Relaxed structures: TiMo4Al

A uniaxial stress strained TiMo4Al along [001]. Positive strain is tensile. Indices refer to the conventional cell of the ordered crystal (C2/m). On the tetragonal axes of the simpler crystal in which Al and Ti aren't told apart, [001] is of the type <100>. The atoms and the rest of the lattice relaxed, so that the only stress is the imposed one.

TiMo4Al (C2/m), relaxed in PBEsol (GPAW):
{"group": "C2/m", "cell": {"a": 9.77, "b": 3.144, "c": 6.264, "beta": 107.89}, "sites": [["Al", "2c", 0, 0, 0.5], ["Mo", "4i", 0.1681, 0.5, 0.8363], ["Mo", "4i", 0.1802, 0.5, 0.3348], ["Ti", "2a", 0, 0, 0]]}

TiMo4Al (C2/m), -1.5% uniaxial strain along [001], relaxed in r2SCAN (VASP):
{"group": "C2/m", "cell": {"a": 9.862, "b": 3.183, "c": 6.223, "beta": 107.52}, "sites": [["Al", "2c", 0, 0, 0.5], ["Mo", "4i", 0.1684, 0.5, 0.8347], ["Mo", "4i", 0.181, 0.5, 0.3357], ["Ti", "2a", 0, 0, 0]]}

TiMo4Al (C2/m), -1.5% uniaxial strain along [001], relaxed in PBEsol (GPAW):
{"group": "C2/m", "cell": {"a": 9.807, "b": 3.155, "c": 6.17, "beta": 107.6}, "sites": [["Al", "2c", 0, 0, 0.5], ["Mo", "4i", 0.1682, 0.5, 0.8361], ["Mo", "4i", 0.1799, 0.5, 0.3352], ["Ti", "2a", 0, 0, 0]]}

TiMo4Al (C2/m), -0.75% uniaxial strain along [001], relaxed in r2SCAN (VASP):
{"group": "C2/m", "cell": {"a": 9.843, "b": 3.178, "c": 6.27, "beta": 107.65}, "sites": [["Al", "2c", 0, 0, 0.5], ["Mo", "4i", 0.1684, 0.5, 0.8348], ["Mo", "4i", 0.1811, 0.5, 0.3355], ["Ti", "2a", 0, 0, 0]]}

TiMo4Al (C2/m), -0.75% uniaxial strain along [001], relaxed in PBEsol (GPAW):
{"group": "C2/m", "cell": {"a": 9.789, "b": 3.15, "c": 6.217, "beta": 107.75}, "sites": [["Al", "2c", 0, 0, 0.5], ["Mo", "4i", 0.1682, 0.5, 0.8362], ["Mo", "4i", 0.1801, 0.5, 0.335], ["Ti", "2a", 0, 0, 0]]}

TiMo4Al (C2/m), +0.75% uniaxial strain along [001], relaxed in r2SCAN (VASP):
{"group": "C2/m", "cell": {"a": 9.805, "b": 3.168, "c": 6.365, "beta": 107.92}, "sites": [["Al", "2c", 0, 0, 0.5], ["Mo", "4i", 0.1683, 0.5, 0.8348], ["Mo", "4i", 0.1813, 0.5, 0.3349], ["Ti", "2a", 0, 0, 0]]}

TiMo4Al (C2/m), +0.75% uniaxial strain along [001], relaxed in PBEsol (GPAW):
{"group": "C2/m", "cell": {"a": 9.751, "b": 3.139, "c": 6.311, "beta": 108.03}, "sites": [["Al", "2c", 0, 0, 0.5], ["Mo", "4i", 0.1681, 0.5, 0.8363], ["Mo", "4i", 0.1803, 0.5, 0.3345], ["Ti", "2a", 0, 0, 0]]}

TiMo4Al (C2/m), +1.5% uniaxial strain along [001], relaxed in r2SCAN (VASP):
{"group": "C2/m", "cell": {"a": 9.786, "b": 3.163, "c": 6.412, "beta": 108.06}, "sites": [["Al", "2c", 0, 0, 0.5], ["Mo", "4i", 0.1682, 0.5, 0.8348], ["Mo", "4i", 0.1814, 0.5, 0.3347], ["Ti", "2a", 0, 0, 0]]}

TiMo4Al (C2/m), +1.5% uniaxial strain along [001], relaxed in PBEsol (GPAW):
{"group": "C2/m", "cell": {"a": 9.732, "b": 3.133, "c": 6.358, "beta": 108.17}, "sites": [["Al", "2c", 0, 0, 0.5], ["Mo", "4i", 0.1679, 0.5, 0.8363], ["Mo", "4i", 0.1804, 0.5, 0.3343], ["Ti", "2a", 0, 0, 0]]}

TiMo4Al (C2/m), +1.5% uniaxial strain along [001], other dimensions held, relaxed in r2SCAN (VASP):
{"group": "C2/m", "cell": {"a": 9.838, "b": 3.173, "c": 6.412, "beta": 108.04}, "sites": [["Al", "2c", 0, 0, 0.5], ["Mo", "4i", 0.1685, 0.5, 0.8348], ["Mo", "4i", 0.1816, 0.5, 0.3348], ["Ti", "2a", 0, 0, 0]]}

TiMo4Al (C2/m), +1.5% uniaxial strain along [001], other dimensions held, relaxed in PBEsol (GPAW):
{"group": "C2/m", "cell": {"a": 9.784, "b": 3.144, "c": 6.358, "beta": 108.14}, "sites": [["Al", "2c", 0, 0, 0.5], ["Mo", "4i", 0.1683, 0.5, 0.8364], ["Mo", "4i", 0.1807, 0.5, 0.3344], ["Ti", "2a", 0, 0, 0]]}
